Computed properties of CdTiO2S (P4/mmm)

This crystal was built from PbZrO2S (P4/mmm; itself made from PbZrO3 by substitution) by replacing Zr by Hf, then replacing Hf by Ti, then replacing Pb by Cd.

How was it computed?
PBE: plane-wave DFT (Quantum ESPRESSO), gave the structure
SevenNet-0: machine-learned potential, relaxed for itself

Computing times, on virtual CPUs of a shared server
Method | k-points | One run
PBE (Quantum ESPRESSO) | 9×9×7 | 76 s on 2 CPUs
r2SCAN+rVV10 (VASP) | 9×9×7 | not given
SevenNet-0 | n/a | under 1 s on 1 CPU
One run is the wall time to compute the 5-atom cell from scratch, at fixed geometry with those k-points, plus any analysis of its bands, orbitals and charges, which differs between methods.

A machine-learned potential finds that this structure, once disturbed, distorts and gains at least 114 meV per atom. The density of states is a broadened average over interpolated bands, and can be 20% or more from the value at the Fermi level itself. The formation energy's elemental references include the S8 molecule.

Where are the atoms?
data_CdTiO2S
_symmetry_space_group_name_H-M 'P4/mmm'
_symmetry_Int_Tables_number 123
_cell_length_a 3.799
_cell_length_b 3.799
_cell_length_c 5.196
_cell_angle_alpha 90
_cell_angle_beta 90
_cell_angle_gamma 90
loop_
_atom_site_label
_atom_site_fract_x
_atom_site_fract_y
_atom_site_fract_z
O1 0 0.5 0
S1 0 0 0.5
Ti1 0 0 0
Cd1 0.5 0.5 0.5

What does the calculation predict?
Property | Method and value
Formation energy (eV/atom) | PBE gives −1.695, SevenNet-0 gives −1.717
Volume per atom (Å³) | PBE gives 15.00, SevenNet-0 gives 14.75
Bulk modulus (GPa) | SevenNet-0 gives 146
Density of states at E_F (states/eV per atom) | PBE gives 0.14

It has no band gap in PBE, and the states at the Fermi level are mainly O p.

What is known of its stability?
At 0 K, SevenNet-0 finds it unstable, with imaginary vibration at the zone centre (down to 221i cm⁻¹).